Relaxed structures: Fe2Co3Ni4

Films of Fe2Co3Ni4 were cut with (001) or (100) faces. Each has the bulk's composition, and bare surfaces. Indices refer to the conventional cell of the ordered crystal (C2/m). The in-plane lattice was held at the bulk's, and all atoms relaxed.

Fe2Co3Ni4 (C2/m), spin-polarized, relaxed in r2SCAN+rVV10:
{"group": "C2/m", "cell": {"a": 10.825, "b": 3.338, "c": 5.668, "beta": 108.22}, "sites": [["Co", "2a", 0, 0, 0], ["Co", "4i", 0.1168, 0, 0.6732], ["Fe", "4i", 0.0562, 0.5, 0.3288], ["Ni", "4i", 0.1673, 0.5, 0.0011], ["Ni", "4i", 0.2223, 0, 0.3324]]}

The (001) surface of Fe2Co3Ni4 (C2/m), 10.5 Å film, spin-polarized, relaxed in r2SCAN:
18
Lattice="5.6864 0.0981 0 -1.0382 3.1789 0 0 0 21.7329" pbc="T T F"
Fe 1.212 2.155 6.389
Co 4.601 3.262 6.435
Ni 3.446 1.126 6.451
Co 1.676 0.547 8.109
Ni 5.13 1.675 8.175
Ni 2.9 2.706 8.162
Co 3.446 1.125 9.932
Fe 1.157 2.137 9.935
Ni 4.621 3.268 9.964
Co 1.651 0.539 11.801
Ni 5.125 1.674 11.769
Fe 2.902 2.707 11.797
Co 3.421 1.117 13.623
Ni 1.159 2.137 13.571
Ni 4.615 3.266 13.558
Ni 1.651 0.539 15.282
Co 5.144 1.68 15.297
Fe 2.847 2.689 15.344

The (001) surface of Fe2Co3Ni4 (C2/m), 10.5 Å film, spin-polarized, relaxed in PBEsol:
18
Lattice="5.5467 -0.0031 0 -1.071 3.2794 0 0 0 21.7329" pbc="T T F"
Fe 1.114 2.179 6.513
Ni 3.35 1.094 6.56
Co 4.451 3.268 6.578
Co 1.644 0.537 8.207
Ni 2.776 2.721 8.236
Ni 4.987 1.629 8.259
Co 3.309 1.081 9.981
Fe 1.096 2.173 9.978
Ni 4.449 3.268 10.004
Ni 4.97 1.623 11.729
Co 1.634 0.534 11.752
Fe 2.776 2.721 11.755
Co 3.299 1.077 13.525
Ni 1.096 2.173 13.496
Ni 4.432 3.262 13.474
Ni 1.593 0.52 15.173
Co 4.968 1.622 15.155
Fe 2.758 2.715 15.22

The (001) surface of Fe2Co3Ni4 (C2/m), 10.5 Å film, spin-polarized, relaxed in r2SCAN+rVV10:
18
Lattice="5.6658 0.0972 0 -1.0348 3.1685 0 0 0 21.7329" pbc="T T F"
Fe 1.207 2.147 6.394
Co 4.584 3.25 6.445
Ni 3.434 1.121 6.459
Co 1.67 0.546 8.12
Ni 5.111 1.669 8.184
Ni 2.889 2.697 8.17
Co 3.433 1.121 9.936
Fe 1.153 2.13 9.938
Ni 4.604 3.257 9.968
Co 1.645 0.537 11.797
Ni 5.106 1.668 11.765
Fe 2.89 2.697 11.794
Ni 4.598 3.255 13.549
Co 3.408 1.113 13.613
Ni 1.154 2.13 13.563
Ni 1.645 0.537 15.274
Co 5.126 1.674 15.288
Fe 2.837 2.68 15.338

The (100) surface of Fe2Co3Ni4 (C2/m), 10.0 Å film, spin-polarized, relaxed in r2SCAN:
18
Lattice="5.694 0 0 0 3.3441 0 0 0 22.4614" pbc="T T F"
Ni 2.86 1.672 6.452
Ni 4.484 0 7.004
Co 0.571 1.672 7.376
Fe 2.268 0 8.09
Co 3.991 1.672 8.653
Fe 5.668 0 9.21
Co 1.697 1.672 9.859
Ni 3.411 0 10.371
Ni 5.11 1.672 10.947
Ni 1.139 0 11.515
Ni 2.838 1.672 12.09
Co 4.551 0 12.602
Fe 0.581 1.672 13.251
Co 2.257 0 13.808
Fe 3.981 1.672 14.372
Co 5.677 0 15.085
Ni 1.764 1.672 15.457
Ni 3.389 0 16.009

The (100) surface of Fe2Co3Ni4 (C2/m), 10.0 Å film, spin-polarized, relaxed in PBEsol:
18
Lattice="5.515 0 0 0 3.4498 0 0 0 22.4614" pbc="T T F"
Ni 2.747 1.725 6.638
Ni 4.4 0 7.135
Co 0.537 1.725 7.621
Fe 2.199 0 8.142
Co 3.84 1.725 8.734
Fe 5.494 0 9.279
Co 1.655 1.725 9.851
Ni 3.308 0 10.407
Ni 4.957 1.725 10.957
Ni 1.095 0 11.505
Ni 2.744 1.725 12.055
Co 4.397 0 12.611
Fe 0.558 1.725 13.182
Co 2.212 0 13.727
Fe 3.853 1.725 14.319
Co 0 0 14.84
Ni 1.652 1.725 15.327
Ni 3.305 0 15.823

The (100) surface of Fe2Co3Ni4 (C2/m), 10.0 Å film, spin-polarized, relaxed in r2SCAN+rVV10:
18
Lattice="5.6735 0 0 0 3.3332 0 0 0 22.4614" pbc="T T F"
Ni 2.848 1.667 6.459
Ni 4.471 0 7.013
Co 0.569 1.667 7.385
Fe 2.261 0 8.098
Co 3.977 1.667 8.662
Fe 5.648 0 9.217
Co 1.692 1.667 9.862
Ni 3.399 0 10.375
Ni 5.092 1.667 10.947
Ni 1.134 0 11.514
Ni 2.827 1.667 12.086
Co 4.534 0 12.599
Fe 0.578 1.667 13.244
Co 2.249 0 13.799
Fe 3.965 1.667 14.364
Co 5.657 0 15.076
Ni 1.755 1.667 15.448
Ni 3.378 0 16.003
